Crystal record: Hf2WSi3C6 (P3m1)

The starting structure is that of SiC (P6_3mc), with 1/6 of the Si replaced by W and 1/3 of the Si replaced by Hf in one ordered arrangement.

Method
Structure relaxed by r2SCAN in the program VASP. Relaxed separately: PBEsol (Quantum ESPRESSO) and the machine-learned potential PET-OMat-S.

Computing times, on virtual CPUs of a shared AMD EPYC server
Method | k-points | One run
r2SCAN (VASP) | 12×12×2 | not given
r2SCAN (GPAW) | 12×12×2 | 3.7 min on 8 CPUs
PBEsol (Quantum ESPRESSO) | 12×12×2 | not given
TASK (VASP) | 12×12×2 | not given
SCAN (VASP) | 12×12×2 | not given
HSE06 (VASP) | 12×12×2 | not given
PET-OMat-S | n/a | under 1 s on 1 CPU
One run is the wall time to compute the 12-atom cell from scratch, at fixed geometry with those k-points, plus any analysis of its bands, orbitals and charges, which differs between methods. HSE06 (VASP) takes its exact exchange from every second k-point along each axis.

The formation energy's elemental references include diamond-cubic C. The density of states is a broadened average over interpolated bands, and can be 20% or more from the value at the Fermi level itself.

Structure
data_Hf2WSi3C6
_symmetry_space_group_name_H-M 'P3m1'
_symmetry_Int_Tables_number 156
_cell_length_a 3.26
_cell_length_b 3.26
_cell_length_c 16.391
_cell_angle_alpha 90
_cell_angle_beta 90
_cell_angle_gamma 120
loop_
_atom_site_label
_atom_site_fract_x
_atom_site_fract_y
_atom_site_fract_z
C1 0 0 0.8904
C2 0 0 0.3812
C3 0.3333 0.6667 0.7208
C4 0.6667 0.3333 0.1928
C5 0.6667 0.3333 0.5275
C6 0.3333 0.6667 0.0414
Si1 0.3333 0.6667 0.1594
Si2 0 0 0.4945
Si3 0 0 0.0061
Hf1 0.6667 0.3333 0.3298
Hf2 0.6667 0.3333 0.6633
W1 0.3333 0.6667 0.839

Stability
At 0 K, PET-OMat-S finds no imaginary vibration in a supercell of 48 atoms.

Properties
Method | Formation energy (eV/atom) | Volume per atom (Å³) | Bulk modulus (GPa) | Density of states within 0.4 eV of E_F (states/eV per atom)
r2SCAN | −0.062 | 12.57 | n/a | 0.18
PBEsol | 0.049 | 12.44 | n/a | 0.21
PET-OMat-S | 0.042 | 12.76 | 180 | n/a

It has no band gap in r2SCAN, and the states at the Fermi level are mainly W d and Hf d. It has none in HSE06 either.